Relaxed structures: NaScIn2Cl6

One point defect at a time was put into NaScIn2Cl6: In vacancy (site 1 of 2); Sc-on-In antisite (site 1 of 2); In interstitial. The perfect cell has 30 atoms. Its lattice was held, and the atoms relaxed.

A neutral In vacancy (site 1 of 2) in NaScIn2Cl6 (R3), 30-atom cell, spin-polarized, relaxed in r2SCAN:
29
Lattice="-3.6697 6.3561 0 3.6697 6.3561 0 0 0 -17.6175" pbc="T T T"
Na 0 0 -17.564
Cl 0.953 2.423 -16.353
Cl -2.048 4.319 -16.353
Cl 1.095 5.97 -16.353
In 0 8.475 -15.207
Sc 0 4.237 -14.917
Cl -1.502 2.639 -13.578
Cl 2.135 3.736 -13.578
Cl -0.633 6.337 -13.578
Na 0 8.475 -11.622
Cl 1.668 6.933 -10.168
Cl -2.169 7.801 -10.168
Cl 0.502 10.69 -10.168
In 0 4.237 -9.717
Sc 0 0 -8.845
Cl -0.463 2.003 -7.382
Cl 2.167 4.953 -7.382
Cl -1.703 5.756 -7.382
In 0 8.475 -7.304
Na 0 4.237 -5.844
Cl 0.483 6.501 -4.397
Cl -1.951 9.043 -4.397
Cl 1.468 9.88 -4.397
In 0 0 -4.218
Sc 0 8.475 -2.929
In 0 4.237 -1.811
Cl -1.512 7.014 -1.608
Cl 2.022 7.896 -1.608
Cl -0.509 10.515 -1.608

A neutral In vacancy (site 1 of 2) in NaScIn2Cl6 (R3), 30-atom cell, spin-polarized, relaxed in PBEsol:
29
Lattice="-3.6407 6.3059 0 3.6407 6.3059 0 0 0 -17.4443" pbc="T T T"
Na 0 0 -17.379
Cl 1.066 2.481 -16.272
Cl -2.025 4.142 -16.272
Cl 0.959 5.988 -16.272
In 0 8.408 -15.099
Sc 0 4.204 -14.775
Cl -1.446 2.633 -13.454
Cl 2.083 3.737 -13.454
Cl -0.637 6.242 -13.454
Na 0 8.408 -11.49
Cl 1.625 6.813 -10.026
Cl -2.194 7.798 -10.026
Cl 0.569 10.612 -10.026
In 0 4.204 -9.501
Sc 0 0 -8.726
Cl -0.521 1.962 -7.264
Cl 2.202 4.873 -7.264
Cl -1.681 5.776 -7.264
In 0 8.408 -7.202
Na 0 4.204 -5.775
Cl 0.529 6.466 -4.367
Cl -1.946 8.92 -4.367
Cl 1.417 9.837 -4.367
In 0 0 -4.151
Sc 0 8.408 -2.91
In 0 4.204 -1.856
Cl -1.485 6.918 -1.62
Cl 2.033 7.866 -1.62
Cl -0.547 10.439 -1.62

A neutral In vacancy (site 1 of 2) in NaScIn2Cl6 (R3), 30-atom cell, spin-polarized, relaxed in r2SCAN+rVV10 (doubtful):
29
Lattice="-3.6726 6.3611 0 3.6726 6.3611 0 0 0 -16.968" pbc="T T T"
Na 0 0 -16.868
Cl 0.974 2.44 -15.752
Cl -2.046 4.298 -15.752
Cl 1.072 5.984 -15.752
In 0 8.481 -14.706
Sc 0 4.241 -14.288
Cl -1.469 2.6 -13.015
Cl 2.155 3.789 -13.015
Cl -0.686 6.333 -13.015
Na 0 8.481 -11.199
Cl 1.66 6.879 -9.872
Cl -2.218 7.845 -9.872
Cl 0.558 10.72 -9.872
In 0 4.241 -9.482
Sc 0 0 -8.555
Cl -0.494 1.984 -7.089
Cl 2.202 4.941 -7.089
Cl -1.708 5.797 -7.089
In 0 8.481 -6.986
Na 0 4.241 -5.637
Cl 0.509 6.525 -4.264
Cl -1.948 9.019 -4.264
Cl 1.44 9.9 -4.264
In 0 0 -4.208
Sc 0 8.481 -2.781
In 0 4.241 -1.702
Cl -1.483 6.992 -1.481
Cl 2.031 7.941 -1.481
Cl -0.548 10.511 -1.481

A neutral Sc-on-In antisite (site 1 of 2) in NaScIn2Cl6 (R3), 30-atom cell, spin-polarized, relaxed in r2SCAN:
30
Lattice="-3.6697 6.3561 0 3.6697 6.3561 0 0 0 -17.6175" pbc="T T T"
Na 0 0 -17.427
In 0 8.475 -16.677
Cl 0.657 2.358 -16.225
Cl -1.956 4.608 -16.225
Cl 1.299 5.746 -16.225
Sc 0 4.237 -14.647
Cl -0.901 2.189 -13.212
Cl 2.225 4.481 -13.212
Cl -1.323 6.042 -13.212
Na 0 8.475 -12.22
Sc 0 0 -12.038
Cl 1.69 6.928 -10.491
Cl -2.185 7.785 -10.491
Cl 0.495 10.712 -10.491
In 0 4.237 -9.808
Sc 0 0 -8.942
Cl -0.42 2.072 -7.603
Cl 2.085 4.956 -7.603
Cl -1.665 5.684 -7.603
In 0 8.475 -6.876
Na 0 4.237 -5.891
Cl 0.461 6.517 -4.486
Cl -1.926 9.055 -4.486
Cl 1.465 9.853 -4.486
In 0 0 -3.964
Sc 0 8.475 -2.993
Cl -1.574 7.116 -1.582
Cl 1.964 7.791 -1.582
Cl -0.39 10.517 -1.582
In 0 4.237 -0.981

A neutral Sc-on-In antisite (site 1 of 2) in NaScIn2Cl6 (R3), 30-atom cell, spin-polarized, relaxed in PBEsol:
30
Lattice="-3.6407 6.3059 0 3.6407 6.3059 0 0 0 -17.4443" pbc="T T T"
Na 0 0 -17.194
In 0 8.408 -16.614
Cl 0.698 2.386 -16.041
Cl -1.923 4.509 -16.041
Cl 1.225 5.717 -16.041
Sc 0 4.204 -14.473
Cl -0.859 2.203 -13.099
Cl 2.162 4.461 -13.099
Cl -1.303 5.948 -13.099
Na 0 8.408 -12.118
Sc 0 0 -11.9
Cl 1.668 6.851 -10.413
Cl -2.183 7.742 -10.413
Cl 0.515 10.631 -10.413
In 0 4.204 -9.658
Sc 0 0 -8.894
Cl -0.492 2.052 -7.542
Cl 2.109 4.854 -7.542
Cl -1.618 5.706 -7.542
In 0 8.408 -6.827
Na 0 4.204 -5.84
Cl 0.528 6.475 -4.42
Cl -1.938 8.917 -4.42
Cl 1.41 9.832 -4.42
In 0 0 -3.885
Sc 0 8.408 -2.965
Cl -1.531 7.012 -1.555
Cl 1.974 7.78 -1.555
Cl -0.444 10.432 -1.555
In 0 4.204 -0.994

A neutral Sc-on-In antisite (site 1 of 2) in NaScIn2Cl6 (R3), 30-atom cell, spin-polarized, relaxed in r2SCAN+rVV10 (doubtful):
30
Lattice="-3.6726 6.3611 0 3.6726 6.3611 0 0 0 -16.968" pbc="T T T"
Na 0 0 -16.794
In 0 8.481 -15.904
Cl 0.669 2.367 -15.657
Cl -1.957 4.599 -15.657
Cl 1.289 5.757 -15.657
Sc 0 4.241 -14.111
Cl -0.946 2.221 -12.714
Cl 2.222 4.431 -12.714
Cl -1.276 6.07 -12.714
Na 0 8.481 -11.748
Sc 0 0 -11.637
Cl 1.664 6.895 -10.071
Cl -2.206 7.834 -10.071
Cl 0.542 10.716 -10.071
In 0 4.241 -9.556
Sc 0 0 -8.553
Cl -0.468 2.06 -7.232
Cl 2.123 4.926 -7.232
Cl -1.655 5.737 -7.232
In 0 8.481 -6.786
Na 0 4.241 -5.634
Cl 0.516 6.542 -4.34
Cl -1.937 9.005 -4.34
Cl 1.422 9.898 -4.34
In 0 0 -4.029
Sc 0 8.481 -2.86
Cl -1.526 7.083 -1.481
Cl 1.975 7.859 -1.481
Cl -0.448 10.503 -1.481
In 0 4.241 -1.09

A neutral In interstitial in NaScIn2Cl6 (R3), 30-atom cell, spin-polarized, relaxed in r2SCAN:
31
Lattice="-3.6697 6.3561 0 3.6697 6.3561 0 0 0 -17.6175" pbc="T T T"
Cl -1.511 4.712 -16.68
In -0.048 8.626 -16.377
Cl 2.02 4.98 -16.069
Cl 0.547 1.919 -15.853
Sc 0.049 4.129 -14.857
Cl -0.261 6.445 -13.91
Cl 1.74 9.457 -13.701
In 3.104 6.455 -13.404
Cl 1.569 3.557 -12.911
In -1.872 5.309 -11.744
Na -0.038 8.488 -11.744
Cl 2.017 7.062 -10.565
In 0.487 4.169 -10.075
Cl -1.821 7.523 -9.791
Cl 0.184 10.53 -9.578
Sc 3.548 6.489 -8.628
Cl -0.619 2.341 -7.628
Cl 1.591 5.633 -7.4
In -0.024 8.347 -7.112
Cl -2.222 5.908 -6.811
Na -0.106 4.284 -5.854
Cl -1.92 9.123 -4.461
Cl 1.571 9.783 -4.285
Cl 0.384 6.44 -4.246
In 0.019 0.04 -4.145
Sc -0.038 8.486 -2.934
In -0.095 4.217 -1.733
Cl -1.649 7.192 -1.585
Cl -0.46 10.533 -1.621
Cl 1.845 7.849 -1.409
Na -3.637 6.333 -0.012

A neutral In interstitial in NaScIn2Cl6 (R3), 30-atom cell, spin-polarized, relaxed in PBEsol (doubtful):
31
Lattice="-3.6407 6.3059 0 3.6407 6.3059 0 0 0 -17.4443" pbc="T T T"
Na -3.562 6.289 -17.425
Cl -1.388 4.593 -16.553
In 0.037 8.589 -16.203
Cl 2.137 4.908 -15.803
Cl 0.657 1.85 -15.589
Sc 0.108 4.074 -14.675
Cl -0.183 6.385 -13.767
Cl 1.776 9.336 -13.566
In 3.044 6.42 -13.306
Cl 1.594 3.583 -12.713
In -1.853 5.267 -11.627
Na -0.038 8.422 -11.634
Cl 1.953 6.951 -10.521
In 0.522 4.123 -9.928
Cl -1.859 7.517 -9.702
Cl 0.111 10.456 -9.496
Sc 3.466 6.459 -8.58
Cl -0.723 2.372 -7.654
Cl 1.464 5.613 -7.418
In -0.104 8.245 -7.054
Cl -2.3 5.941 -6.716
Na -0.156 4.244 -5.826
Cl -1.963 9.011 -4.379
Cl 0.453 6.443 -4.27
Cl 1.474 9.82 -4.23
In 0.015 0.032 -3.997
Sc -0.043 8.421 -2.905
In -0.099 4.195 -1.838
Cl -1.565 7.02 -1.59
Cl -0.54 10.398 -1.54
Cl 1.882 7.828 -1.439
